Crystal record: Zn2Ga2O5 (R3m)

This crystal was built from Cd2In2O5 (R3m) by replacing In by Ga, then replacing Cd by Zn.

VASP relaxed the cell in r2SCAN, with PBE PAW potentials (O, Zn, Ga_d), a 520 eV cutoff, Gaussian smearing of 0.02 eV. That geometry also served for the hybrid HSE06 (VASP). A copy was also relaxed with PBEsol (VASP) and the machine-learned potential MACE-MPA-0.

Computing times, on virtual CPUs of a shared Intel Xeon server
Method | k-points | One run
r2SCAN (VASP) | 9×9×9 | 3.3 min on 6 CPUs
PBEsol (VASP) | 9×9×9 | 2.9 min on 1 CPU
r2SCAN+D4 (VASP) | 9×9×9 | 9.4 min on 2 CPUs
TASK (VASP) | 9×9×9 | 6.7 min on 2 CPUs
HSE06 (VASP) | 5×5×5 | 14 min on 16 CPUs
MACE-MPA-0 | n/a | under 1 s on 1 CPU
One run is the wall time to compute the 9-atom cell from scratch, at fixed geometry with those k-points, plus any analysis of its bands, orbitals and charges, which differs between methods.

The crystal is trigonal (R3m). Its primitive cell in extended XYZ format, in Å:
9
Lattice="0 -1.5928 2.7588 0 -1.5928 -2.7588 11.2267 1.5928 -0.9196" pbc="T T T"
O 8.529 -1.593 -0.92
O 3.874 -1.593 -0.92
O 10.536 0 -1.839
O 6.527 0 -1.839
O 1.971 0 0
Zn 0.002 0 0
Zn 5.844 -1.593 -0.92
Ga 8.533 0 -1.839
Ga 2.926 -1.593 0.92

Zn has 4 O at 1.96 to 1.97 Å.

At 0 K, MACE-MPA-0 finds no imaginary vibration in a supercell of 36 atoms.

Band gap (eV): r2SCAN gives 1.68, HSE06 gives 2.95, PBEsol gives 1.12
Formation energy (eV/atom): r2SCAN gives −1.866, PBEsol gives −1.716, MACE-MPA-0 gives −1.775
Volume per atom (Å³): r2SCAN gives 10.96, PBEsol gives 10.97, MACE-MPA-0 gives 11.42
Bulk modulus (GPa): MACE-MPA-0 gives 155
Harmonic-mean electron mass (m_e): r2SCAN gives 0.228, PBEsol gives 0.191
Harmonic-mean hole mass (m_e): r2SCAN gives 1.30, PBEsol gives 1.16

In r2SCAN the gap is direct; the valence edge is mainly O p and Zn d; the conduction edge is mainly Ga s and O s.